Relaxed structures: NpAl2

In NpAl2, every Al atom was replaced by Mn, Fe, Co or Ga. Each began in the structure of NpAl2, and the atoms and the lattice relaxed within its symmetry.

NpAl2 (Fd-3m), spin-polarized, relaxed in r2SCAN (our DFT code):
{"group": "Fd-3m", "origin": 2, "cell": {"a": 7.892}, "sites": [["Al", "16d", 0, 0, 0.5], ["Np", "8a", 0.125, 0.125, 0.125]]}

NpMn2 (Fd-3m), spin-polarized, unstable to distortion according to a learned potential, relaxed in r2SCAN-L (VASP) (doubtful):
{"group": "Fd-3m", "origin": 2, "cell": {"a": 7.034}, "sites": [["Mn", "16d", 0, 0, 0.5], ["Np", "8a", 0.125, 0.125, 0.125]]}

NpFe2 (Fd-3m), spin-polarized, unstable to distortion according to a learned potential, relaxed in r2SCAN-L (VASP) (doubtful):
{"group": "Fd-3m", "origin": 2, "cell": {"a": 6.926}, "sites": [["Fe", "16d", 0, 0, 0.5], ["Np", "8a", 0.125, 0.125, 0.125]]}

NpCo2 (Fd-3m), spin-polarized, relaxed in PBEsol (VASP):
{"group": "Fd-3m", "origin": 2, "cell": {"a": 6.786}, "sites": [["Co", "16d", 0, 0, 0.5], ["Np", "8a", 0.125, 0.125, 0.125]]}

NpCo2 (Fd-3m), spin-polarized, relaxed in LDA (our DFT code):
{"group": "Fd-3m", "origin": 2, "cell": {"a": 6.709}, "sites": [["Co", "16d", 0, 0, 0.5], ["Np", "8a", 0.125, 0.125, 0.125]]}

NpGa2 (Fd-3m), spin-polarized, relaxed in LDA (our DFT code):
{"group": "Fd-3m", "origin": 2, "cell": {"a": 7.5}, "sites": [["Ga", "16d", 0, 0, 0.5], ["Np", "8a", 0.125, 0.125, 0.125]]}

NpGa2 (Fd-3m), spin-polarized, relaxed in r2SCAN (our DFT code):
{"group": "Fd-3m", "origin": 2, "cell": {"a": 7.824}, "sites": [["Ga", "16d", 0, 0, 0.5], ["Np", "8a", 0.125, 0.125, 0.125]]}
